Relaxed structures: LiFeP

In LiFeP, every P atom was replaced by As or Sb. Each began in the structure of LiFeP, and the atoms and the lattice relaxed within its symmetry.

LiFeSb (P4/nmm), spin-polarized, relaxed in PBEsol (VASP):
{"group": "P4/nmm", "origin": 2, "cell": {"a": 3.859, "c": 6.674}, "sites": [["Fe", "2a", 0.25, 0.75, 0], ["Li", "2c", 0.25, 0.25, 0.6812], ["Sb", "2c", 0.25, 0.25, 0.2608]]}

LiFeAs (P4/nmm), held on the lattice of LiFeP, spin-polarized, relaxed in r2SCAN (VASP):
{"group": "P4/nmm", "origin": 2, "cell": {"a": 3.673, "c": 5.83}, "sites": [["As", "2c", 0.25, 0.25, 0.2663], ["Fe", "2a", 0.25, 0.75, 0], ["Li", "2c", 0.25, 0.25, 0.6711]]}

LiFeAs (P4/nmm), held on the lattice of LiFeP, spin-polarized, relaxed in PBEsol (VASP):
{"group": "P4/nmm", "origin": 2, "cell": {"a": 3.648, "c": 5.825}, "sites": [["As", "2c", 0.25, 0.25, 0.2373], ["Fe", "2a", 0.25, 0.75, 0], ["Li", "2c", 0.25, 0.25, 0.6671]]}
